Monoclinic In4AlP4As from first principles

In4AlP4As was built from In4AlP4Sb (Cm; itself made from InP by substitution) by replacing Sb by As.

How was it computed?
We optimised the atoms and lattice with plane-wave PBE in VASP, keeping the symmetry. We then ran the hybrid PBE0 (VASP) on the result. For comparison we relaxed it with the machine-learned potential SevenNet-0.

Computing times, on virtual CPUs of a shared server
Method | k-points | One run
PBE (VASP) | 6×4×6 | 3.4 min on 4 CPUs
TPSS (VASP) | 6×4×6 | 6.8 min on 8 CPUs
PBE0 (VASP) | 3×2×3 | 4.5 min on 12 CPUs
SevenNet-0 | n/a | under 1 s on 1 CPU
One run is the wall time to compute the 10-atom cell from scratch, at fixed geometry with those k-points, plus any analysis of its bands, orbitals and charges, which differs between methods.

The formation energy's elemental references include orthorhombic P.

What does the calculation predict?
Property | Method and value
Band gap (eV) | PBE gives 0.57, PBE0 gives 2.00
Formation energy (eV/atom) | PBE gives −0.295, SevenNet-0 gives −0.293
Volume per atom (Å³) | PBE gives 25.77, SevenNet-0 gives 25.68
Bulk modulus (GPa) | SevenNet-0 gives 59
Harmonic-mean electron mass (m_e) | PBE gives 0.055
Harmonic-mean hole mass (m_e) | PBE gives 0.13

In PBE the gap is direct; the valence edge is mainly P p and As p; the conduction edge is mainly In s and P s. The tight-binding model GFN1-xTB has no result, as it failed a test of convergence.

What is known of its stability?
At 0 K, SevenNet-0 finds no imaginary vibration in a supercell of 80 atoms.

Where are the atoms?
The crystal is monoclinic (Cm). Its primitive cell in extended XYZ format, in Å:
10
Lattice="0 4.1735 0 -1.6125 0 5.6811 10.8688 -2.0868 -0.0043" pbc="T T T"
Al 4.096 0 1.148
P 5.548 0 3.037
P 8.429 2.087 0.792
P 9.647 0 4.212
P 2.799 2.087 5.589
In 9.25 2.087 5.651
In 1.253 2.087 3.509
In 5.154 2.087 4.505
In 8.009 0 2.228
As 1.756 0 1.97

Al has 1 As at 2.48 and 3 P at 2.38 to 2.45 Å.